Relaxed structures: NaBiS2

Biaxial strain was applied to NaBiS2 in the (0001) plane. Positive strain is tensile. Indices refer to the conventional cell of the ordered crystal (R-3m). On the cubic axes of the simpler crystal in which Na and Bi aren't told apart, (0001) is of the type {111}. The atoms and the rest of the lattice relaxed, so that the only stress is the imposed one.

NaBiS2 (R-3m), +0.75% biaxial strain in the (0001) plane, relaxed in PBEsol (GPAW):
{"group": "R-3m", "cell": {"a": 4.042, "c": 20.031}, "sites": [["Bi", "3a", 0, 0, 0], ["Na", "3b", 0, 0, 0.5], ["S", "6c", 0, 0, 0.2538]]}

NaBiS2 (R-3m), +1.5% biaxial strain in the (0001) plane, relaxed in PBEsol (GPAW):
{"group": "R-3m", "cell": {"a": 4.073, "c": 19.896}, "sites": [["Bi", "3a", 0, 0, 0], ["Na", "3b", 0, 0, 0.5], ["S", "6c", 0, 0, 0.254]]}

NaBiS2 (R-3m), +2.25% biaxial strain in the (0001) plane, relaxed in PBEsol (GPAW):
{"group": "R-3m", "cell": {"a": 4.103, "c": 19.76}, "sites": [["Bi", "3a", 0, 0, 0], ["Na", "3b", 0, 0, 0.5], ["S", "6c", 0, 0, 0.2541]]}

NaBiS2 (R-3m), +2.25% biaxial strain in the (0001) plane, other dimensions held, relaxed in PBEsol (GPAW) (doubtful):
{"group": "R-3m", "cell": {"a": 4.103, "c": 20.167}, "sites": [["Bi", "3a", 0, 0, 0], ["Na", "3b", 0, 0, 0.5], ["S", "6c", 0, 0, 0.2552]]}
